Relaxed structures: TiSnS4

A uniaxial stress strained TiSnS4 along [001]. Positive strain is tensile. The atoms and the rest of the lattice relaxed, so that the only stress is the imposed one.

TiSnS4 (I-4), -3% uniaxial strain along [001], relaxed in LDA:
{"group": "I-4", "cell": {"a": 5.362, "c": 9.879}, "sites": [["S", "8g", 0.2316, 0.7633, 0.6321], ["Sn", "2a", 0, 0, 0], ["Ti", "2c", 0, 0.5, 0.25]]}

TiSnS4 (I-4), -1.5% uniaxial strain along [001], relaxed in LDA:
{"group": "I-4", "cell": {"a": 5.317, "c": 10.032}, "sites": [["S", "8g", 0.2303, 0.7635, 0.6319], ["Sn", "2a", 0, 0, 0], ["Ti", "2c", 0, 0.5, 0.25]]}

TiSnS4 (I-4), +1.5% uniaxial strain along [001], relaxed in LDA:
{"group": "I-4", "cell": {"a": 5.237, "c": 10.338}, "sites": [["S", "8g", 0.2285, 0.764, 0.6315], ["Sn", "2a", 0, 0, 0], ["Ti", "2c", 0, 0.5, 0.25]]}

TiSnS4 (I-4), +3% uniaxial strain along [001], relaxed in LDA:
{"group": "I-4", "cell": {"a": 5.199, "c": 10.49}, "sites": [["S", "8g", 0.2278, 0.7641, 0.6313], ["Sn", "2a", 0, 0, 0], ["Ti", "2c", 0, 0.5, 0.25]]}

TiSnS4 (I-4), +3% uniaxial strain along [001], other dimensions held, relaxed in LDA:
{"group": "I-4", "cell": {"a": 5.275, "c": 10.49}, "sites": [["S", "8g", 0.2342, 0.7633, 0.6316], ["Sn", "2a", 0, 0, 0], ["Ti", "2c", 0, 0.5, 0.25]]}
